Relaxed structures: Ag2CuSn

In Ag2CuSn at 5 GPa, every Sn atom was replaced by Al, Ge or In. Each began in the structure of Ag2CuSn, and the atoms and the lattice relaxed at 5 GPa within its symmetry.

Ag2CuSn (P3m1), at 5 GPa, relaxed in r2SCAN (VASP):
{"group": "P3m1", "cell": {"a": 3.021, "c": 8.716}, "sites": [["Ag", "1a", 0, 0, 0.2596], ["Ag", "1b", "1/3", "2/3", 0.5166], ["Cu", "1a", 0, 0, 0.7431], ["Sn", "1b", "1/3", "2/3", 0.9807]]}

Ag2CuSn (P3m1), at 5 GPa, relaxed in PBE (VASP):
{"group": "P3m1", "cell": {"a": 3.047, "c": 8.799}, "sites": [["Ag", "1a", 0, 0, 0.2591], ["Ag", "1b", "1/3", "2/3", 0.5159], ["Cu", "1a", 0, 0, 0.7432], ["Sn", "1b", "1/3", "2/3", 0.9818]]}

Ag2CuSn (P3m1), at 5 GPa, relaxed in LDA (CP2K):
{"group": "P3m1", "cell": {"a": 2.964, "c": 8.601}, "sites": [["Ag", "1a", 0, 0, 0.2593], ["Ag", "1b", "1/3", "2/3", 0.5162], ["Cu", "1a", 0, 0, 0.7429], ["Sn", "1b", "1/3", "2/3", 0.9816]]}

Ag2CuAl (P3m1), at 5 GPa, relaxed in r2SCAN (VASP):
{"group": "P3m1", "cell": {"a": 2.808, "c": 8.648}, "sites": [["Ag", "1a", 0, 0, 0.2373], ["Ag", "1b", "1/3", "2/3", 0.5154], ["Al", "1b", "1/3", "2/3", 0.9834], ["Cu", "1a", 0, 0, 0.7639]]}

Ag2CuAl (P3m1), at 5 GPa, relaxed in PBE (VASP):
{"group": "P3m1", "cell": {"a": 2.836, "c": 8.71}, "sites": [["Ag", "1a", 0, 0, 0.2368], ["Ag", "1b", "1/3", "2/3", 0.515], ["Al", "1b", "1/3", "2/3", 0.9839], ["Cu", "1a", 0, 0, 0.7643]]}

Ag2CuAl (P3m1), at 5 GPa, relaxed in LDA (CP2K):
{"group": "P3m1", "cell": {"a": 2.779, "c": 8.487}, "sites": [["Ag", "1a", 0, 0, 0.2372], ["Ag", "1b", "1/3", "2/3", 0.5153], ["Al", "1b", "1/3", "2/3", 0.9837], ["Cu", "1a", 0, 0, 0.7638]]}

Ag2CuGe (P3m1), at 5 GPa, relaxed in r2SCAN (VASP):
{"group": "P3m1", "cell": {"a": 2.855, "c": 8.687}, "sites": [["Ag", "1a", 0, 0, 0.2456], ["Ag", "1b", "1/3", "2/3", 0.5168], ["Cu", "1a", 0, 0, 0.7592], ["Ge", "1b", "1/3", "2/3", 0.9784]]}

Ag2CuGe (P3m1), at 5 GPa, relaxed in LDA (CP2K):
{"group": "P3m1", "cell": {"a": 2.821, "c": 8.519}, "sites": [["Ag", "1a", 0, 0, 0.2448], ["Ag", "1b", "1/3", "2/3", 0.5163], ["Cu", "1a", 0, 0, 0.7592], ["Ge", "1b", "1/3", "2/3", 0.9797]]}

Ag2CuIn (P3m1), at 5 GPa, relaxed in r2SCAN (VASP):
{"group": "P3m1", "cell": {"a": 2.944, "c": 8.857}, "sites": [["Ag", "1a", 0, 0, 0.2553], ["Ag", "1b", "1/3", "2/3", 0.5153], ["Cu", "1a", 0, 0, 0.7453], ["In", "1b", "1/3", "2/3", 0.984]]}

Ag2CuIn (P3m1), at 5 GPa, relaxed in PBE (VASP):
{"group": "P3m1", "cell": {"a": 2.971, "c": 8.945}, "sites": [["Ag", "1a", 0, 0, 0.2554], ["Ag", "1b", "1/3", "2/3", 0.5148], ["Cu", "1a", 0, 0, 0.7451], ["In", "1b", "1/3", "2/3", 0.9847]]}

Ag2CuIn (P3m1), at 5 GPa, relaxed in LDA (CP2K):
{"group": "P3m1", "cell": {"a": 2.899, "c": 8.708}, "sites": [["Ag", "1a", 0, 0, 0.2547], ["Ag", "1b", "1/3", "2/3", 0.515], ["Cu", "1a", 0, 0, 0.7456], ["In", "1b", "1/3", "2/3", 0.9846]]}
